WVGe2Si2 (P4mm)

This crystal was built from WMoGe2Si2 (P4mm; itself made from WMoSi4 by substitution) by replacing Mo by V.

Structure relaxed by r2SCAN in the program VASP. Relaxed separately: PBEsol (VASP) and the machine-learned potential MACE-MPA-0.

Computing times, on virtual CPUs of a shared server
Method | k-points | One run
r2SCAN (VASP) | 12×12×5 | not given
r2SCAN (GPAW) | 12×12×5 | 3.9 min on 6 CPUs
PBEsol (VASP) | 12×12×5 | not given
LAK (VASP) | 12×12×5 | not given
MACE-MPA-0 | n/a | under 1 s on 1 CPU
One run is the wall time to compute the 6-atom cell from scratch, at fixed geometry with those k-points, plus any analysis of its bands, orbitals and charges, which differs between methods.

The density of states is a broadened average over interpolated bands, and can be 20% or more from the value at the Fermi level itself.

data_WVGe2Si2
_symmetry_space_group_name_H-M 'P4mm'
_symmetry_Int_Tables_number 99
_cell_length_a 3.23
_cell_length_b 3.23
_cell_length_c 7.977
_cell_angle_alpha 90
_cell_angle_beta 90
_cell_angle_gamma 90
loop_
_atom_site_label
_atom_site_fract_x
_atom_site_fract_y
_atom_site_fract_z
Si1 0 0 0.6662
Si2 0.5 0.5 0.1576
Ge1 0.5 0.5 0.8406
Ge2 0 0 0.3291
V1 0 0 0.003
W1 0.5 0.5 0.5035

Formation energy (eV/atom): r2SCAN gives −0.143, PBEsol gives −0.290, MACE-MPA-0 gives −0.204
Volume per atom (Å³): r2SCAN gives 13.87, PBEsol gives 13.76, MACE-MPA-0 gives 14.03
Bulk modulus (GPa): MACE-MPA-0 gives 168
Density of states at E_F (states/eV per atom): r2SCAN gives 0.32, PBEsol gives 0.34

It has no band gap in r2SCAN, and the states at the Fermi level are mainly V d and W d.

At 0 K, MACE-MPA-0 finds no imaginary vibration in a supercell of 24 atoms.